Relaxed structures: Ag2Te

Films of Ag2Te with (010) faces were cut to different thicknesses. Each has the bulk's composition, and bare surfaces. The in-plane lattice was held at the bulk's, and all atoms relaxed.

The (010) surface of Ag2Te (P21/c), 4.5 Å film, relaxed in PBE (VASP):
12
Lattice="8.0159 -0.0002 0 -3.1969 7.7489 0 0 0 16.429" pbc="T T F"
Te 6.148 0.209 6.5
Te 0.421 3.801 6.704
Ag 3.159 4.385 7.165
Ag 5.867 2.651 7.74
Ag 1.187 6.436 7.84
Ag 0.496 1.24 7.933
Ag 4.323 6.508 8.496
Ag 3.632 1.313 8.589
Ag -1.048 5.098 8.689
Ag 1.66 3.364 9.264
Te 4.398 3.947 9.725
Te -1.329 7.54 9.929

The (010) surface of Ag2Te (P21/c), 6.8 Å film, relaxed in PBE (VASP):
18
Lattice="8.0159 -0.0002 0 -3.1969 7.7489 0 0 0 18.694" pbc="T T F"
Te 0.72 3.568 6.341
Te 6.04 0.162 6.66
Ag 2.425 5.383 7.577
Ag 0.637 1.097 7.712
Ag 6.369 2.888 7.663
Ag -0.573 5.554 7.752
Ag 3.821 0.396 8.326
Te 3.982 3.317 8.991
Ag 0.939 3.54 9.302
Ag 3.348 7.415 9.392
Te -1.624 7.191 9.703
Ag 6.23 4.27 10.368
Ag 5.033 1.679 10.942
Ag 3.046 4.972 10.982
Ag 0.763 6.763 11.031
Ag 0.015 1.509 11.117
Te 0.433 4.037 12.034
Te 3.129 7.442 12.353

The (010) surface of Ag2Te (P21/c), 9.1 Å film, relaxed in PBE (VASP):
24
Lattice="8.0159 -0.0002 0 -3.1969 7.7489 0 0 0 20.9591" pbc="T T F"
Te 1.812 4.072 6.213
Te 6.104 0.837 6.711
Ag 3.679 2.167 7.246
Ag 0.65 1.803 7.287
Ag 3.077 6.048 7.842
Ag 0.157 5.558 7.877
Ag 6.315 3.054 8.444
Te 2.279 0.039 9.048
Ag 1.989 3.682 9.132
Ag 7.097 0.495 9.467
Te 4.712 4.793 9.847
Ag 4.173 1.872 10.152
Ag 0.646 5.877 10.807
Te 0.107 2.956 11.112
Ag -2.278 7.254 11.492
Ag 2.83 4.067 11.827
Te 2.54 7.71 11.911
Ag -1.496 4.694 12.515
Ag 1.742 1.7 13.117
Ag 4.662 2.191 13.082
Ag 1.14 5.582 13.713
Ag 4.169 5.946 13.672
Te -1.285 6.911 14.248
Te 3.007 3.677 14.746
